Relaxed structures: Ru4Rh3

Films of Ru4Rh3 with (0001) faces were cut to different thicknesses. Each has the bulk's composition, and bare surfaces. The in-plane lattice was held at the bulk's, and all atoms relaxed.

The (0001) surface of Ru4Rh3 (P63/m), 4.3 Å film, relaxed in r2SCAN:
14
Lattice="7.1639 0 0 -3.5819 6.2041 0 0 0 15.1306" pbc="T T F"
Rh -0.553 1.514 6.496
Rh 2.547 4.968 6.496
Rh -1.994 5.926 6.496
Ru 4.085 0.592 6.589
Ru 2.052 2.37 6.589
Ru 4.609 3.242 6.589
Ru 0 4.136 6.591
Ru 3.582 2.068 8.539
Ru -1.027 2.962 8.541
Ru 1.53 3.834 8.541
Ru -0.503 5.612 8.541
Rh 5.576 0.278 8.634
Rh 1.035 1.236 8.634
Rh 4.135 4.69 8.634

The (0001) surface of Ru4Rh3 (P63/m), 4.3 Å film, relaxed in PBEsol:
14
Lattice="7.1294 0 0 -3.5647 6.1742 0 0 0 15.1306" pbc="T T F"
Rh -0.545 1.503 6.505
Rh 2.536 4.95 6.505
Rh -1.99 5.895 6.505
Ru 4.066 0.589 6.587
Ru 2.042 2.358 6.587
Ru 4.586 3.227 6.587
Ru 0 4.116 6.592
Ru 3.565 2.058 8.538
Ru -1.022 2.947 8.544
Ru 1.523 3.816 8.544
Ru -0.502 5.585 8.544
Rh 5.555 0.279 8.626
Rh 1.029 1.224 8.626
Rh 4.11 4.671 8.626

The (0001) surface of Ru4Rh3 (P63/m), 6.4 Å film, relaxed in r2SCAN:
21
Lattice="7.1639 0 0 -3.5819 6.2041 0 0 0 17.2612" pbc="T T F"
Rh -0.554 1.536 6.486
Rh 2.529 4.957 6.486
Rh -1.975 5.916 6.486
Ru 4.086 0.603 6.57
Ru 2.061 2.364 6.57
Ru 4.599 3.237 6.57
Ru 0 4.136 6.597
Rh 5.617 0.278 8.631
Rh 1.014 1.201 8.631
Ru 3.582 2.068 8.631
Ru -1.036 2.95 8.631
Ru 1.545 3.832 8.631
Rh 4.115 4.725 8.631
Ru -0.509 5.626 8.631
Ru 4.086 0.603 10.692
Ru 2.061 2.364 10.692
Ru 4.599 3.237 10.692
Ru 0 4.136 10.664
Rh -0.554 1.536 10.775
Rh 2.529 4.957 10.775
Rh -1.975 5.916 10.775

The (0001) surface of Ru4Rh3 (P63/m), 6.4 Å film, relaxed in PBEsol:
21
Lattice="7.1294 0 0 -3.5647 6.1742 0 0 0 17.2612" pbc="T T F"
Rh -0.545 1.523 6.502
Rh 2.518 4.941 6.502
Rh -1.973 5.884 6.502
Ru 4.066 0.6 6.572
Ru 2.051 2.353 6.572
Ru 4.577 3.222 6.572
Ru 0 4.116 6.598
Rh 5.59 0.279 8.631
Rh 1.011 1.194 8.631
Ru 3.565 2.058 8.631
Ru -1.029 2.94 8.631
Ru 1.534 3.813 8.631
Rh 4.093 4.701 8.631
Ru -0.504 5.596 8.631
Ru 4.066 0.6 10.689
Ru 2.051 2.353 10.689
Ru 4.577 3.222 10.689
Ru 0 4.116 10.663
Rh -0.545 1.523 10.759
Rh 2.518 4.941 10.759
Rh -1.973 5.884 10.759

The (0001) surface of Ru4Rh3 (P63/m), 8.5 Å film, relaxed in r2SCAN:
28
Lattice="7.1639 0 0 -3.5819 6.2041 0 0 0 19.3918" pbc="T T F"
Rh -0.539 1.517 6.497
Rh 2.538 4.979 6.497
Rh -1.999 5.913 6.497
Ru 4.079 0.6 6.569
Ru 2.062 2.371 6.569
Ru 4.604 3.232 6.569
Ru 0 4.136 6.596
Rh 5.613 0.284 8.63
Rh 1.021 1.201 8.63
Ru 3.582 2.068 8.623
Ru -1.033 2.965 8.616
Ru 1.53 3.827 8.616
Rh 4.111 4.719 8.63
Ru -0.498 5.616 8.616
Ru 4.08 0.588 10.776
Rh -0.529 1.485 10.762
Ru 2.052 2.377 10.776
Ru 4.615 3.239 10.776
Ru 0 4.136 10.769
Rh 2.561 5.003 10.762
Rh -2.031 5.92 10.762
Ru 3.582 2.068 12.795
Ru -1.022 2.972 12.823
Ru 1.52 3.833 12.823
Ru -0.497 5.604 12.823
Rh 5.581 0.291 12.895
Rh 1.044 1.225 12.895
Rh 4.121 4.687 12.895

The (0001) surface of Ru4Rh3 (P63/m), 8.5 Å film, relaxed in PBEsol:
28
Lattice="7.1294 0 0 -3.5647 6.1742 0 0 0 19.3918" pbc="T T F"
Rh -0.533 1.505 6.514
Rh 2.528 4.961 6.514
Rh -1.995 5.883 6.514
Ru 4.062 0.598 6.576
Ru 2.051 2.358 6.576
Ru 4.581 3.219 6.576
Ru 0 4.116 6.603
Rh 5.587 0.284 8.636
Rh 1.017 1.194 8.636
Ru 3.565 2.058 8.629
Ru -1.027 2.951 8.623
Ru 1.522 3.809 8.623
Rh 4.09 4.696 8.636
Ru -0.495 5.588 8.623
Ru 4.06 0.586 10.769
Rh -0.525 1.478 10.756
Ru 2.042 2.366 10.769
Ru 4.592 3.223 10.769
Ru 0 4.116 10.763
Rh 2.547 4.98 10.756
Rh -2.022 5.89 10.756
Ru 3.565 2.058 12.789
Ru -1.016 2.955 12.816
Ru 1.513 3.817 12.816
Ru -0.497 5.577 12.816
Rh 5.56 0.291 12.878
Rh 1.037 1.214 12.878
Rh 4.097 4.67 12.878

The (0001) surface of Ru4Rh3 (P63/m), 10.7 Å film, relaxed in r2SCAN:
35
Lattice="7.1639 0 0 -3.5819 6.2041 0 0 0 21.5225" pbc="T T F"
Ru 4.073 0.606 6.548
Rh -0.543 1.521 6.489
Ru 2.07 2.373 6.548
Ru 4.602 3.225 6.548
Rh 2.536 4.973 6.489
Rh -1.993 5.914 6.489
Ru 0 4.136 6.577
Rh 5.615 0.279 8.629
Rh 1.016 1.202 8.629
Ru 3.582 2.068 8.617
Ru -1.037 2.968 8.607
Ru 1.53 3.822 8.607
Rh 4.115 4.723 8.629
Ru -0.493 5.618 8.607
Ru 4.06 0.595 10.761
Rh -0.537 1.495 10.761
Ru 2.067 2.391 10.761
Ru 4.619 3.218 10.761
Ru 0 4.136 10.761
Rh 2.556 4.991 10.761
Rh -2.019 5.922 10.761
Rh 5.615 0.279 12.894
Rh 1.016 1.202 12.894
Ru 3.582 2.068 12.905
Ru -1.037 2.968 12.915
Ru 1.53 3.822 12.915
Rh 4.115 4.723 12.894
Ru -0.493 5.618 12.915
Ru 0 4.136 14.945
Ru 4.073 0.606 14.974
Rh -0.543 1.521 15.033
Ru 2.07 2.373 14.974
Ru 4.602 3.225 14.974
Rh 2.536 4.973 15.033
Rh -1.993 5.914 15.033

The (0001) surface of Ru4Rh3 (P63/m), 10.7 Å film, relaxed in PBEsol:
35
Lattice="7.1294 0 0 -3.5647 6.1742 0 0 0 21.5225" pbc="T T F"
Rh -0.537 1.509 6.509
Rh 2.527 4.955 6.509
Rh -1.989 5.885 6.509
Ru 4.058 0.601 6.56
Ru 2.056 2.36 6.56
Ru 4.58 3.214 6.56
Ru 0 4.116 6.588
Rh 5.588 0.28 8.636
Rh 1.013 1.195 8.636
Ru 3.565 2.058 8.627
Ru -1.031 2.954 8.618
Ru 1.522 3.805 8.618
Rh 4.093 4.699 8.636
Ru -0.491 5.59 8.618
Ru 4.044 0.592 10.761
Rh -0.532 1.486 10.761
Ru 2.055 2.376 10.761
Ru 4.595 3.206 10.761
Ru 0 4.116 10.761
Rh 2.543 4.97 10.761
Rh -2.011 5.892 10.761
Rh 5.588 0.28 12.887
Rh 1.013 1.195 12.887
Ru 3.565 2.058 12.895
Ru -1.031 2.954 12.904
Ru 1.522 3.805 12.904
Rh 4.093 4.699 12.887
Ru -0.491 5.59 12.904
Ru 0 4.116 14.934
Ru 4.058 0.601 14.962
Rh -0.537 1.509 15.013
Ru 2.056 2.36 14.962
Ru 4.58 3.214 14.962
Rh 2.527 4.955 15.013
Rh -1.989 5.885 15.013
